Crystal record: MgTaNbO6 (P-421m)

The starting structure is that of MgTa2O6 (P4_2/mnm), with half of the Ta replaced by Nb in one ordered arrangement.

Method
We optimised the atoms and lattice with plane-wave PBEsol in VASP, keeping the symmetry. We then ran the hybrid HSE06@PBE (GPAW) on the result. For comparison we relaxed it with the machine-learned potential MACE-MPA-0.

Computing times, on virtual CPUs of a shared server
Method | k-points | One run
PBEsol (VASP) | 5×5×2 | not given
HSE06@PBE (GPAW) | 3×3×1 | 98 s on 4 CPUs
MACE-MPA-0 | n/a | 1.2 s on 1 CPU
One run is the wall time to compute the 18-atom cell from scratch, at fixed geometry with those k-points, plus any analysis of its bands, orbitals and charges, which differs between methods.

In PBEsol, the conduction edge lies off the points of symmetry and was only roughly located, which at times puts the electron mass 10% or more off.

Structure
The crystal is tetragonal (P-421m). Its primitive cell in POSCAR format:
MgTaNbO6
1.0
4.726 0 0
0 4.726 0
0 0 9.1646
O Mg Nb Ta
12 2 2 2
Direct
0.2024 0.7024 0.4252
0.7976 0.2976 0.4252
0.2023 0.7023 0.0739
0.7023 0.7977 0.9261
0.2977 0.2023 0.9261
0.2976 0.2024 0.5748
0.8102 0.3102 0.7504
0.6898 0.8102 0.2496
0.3102 0.1898 0.2496
0.1898 0.6898 0.7504
0.7977 0.2977 0.0739
0.7024 0.7976 0.5748
0.5 0 0.75
0 0.5 0.25
0.5 0 0.0816
0 0.5 0.9184
0 0.5 0.5828
0.5 0 0.4172

Properties
Property | Method and value
Band gap (eV) | PBEsol gives 2.43, HSE06@PBE gives 4.38
Formation energy (eV/atom) | PBEsol gives −2.890, MACE-MPA-0 gives −2.914
Volume per atom (Å³) | PBEsol gives 11.37, MACE-MPA-0 gives 11.84
Harmonic-mean electron mass (m_e) | PBEsol gives 1.942
Harmonic-mean hole mass (m_e) | PBEsol gives 1.97

In PBEsol the gap is nearly direct; the valence edge is mainly O p; the conduction edge is mainly Nb d.

Stability
At 0 K, PBEsol finds it unstable, with imaginary vibration at the zone centre (down to 46i cm⁻¹).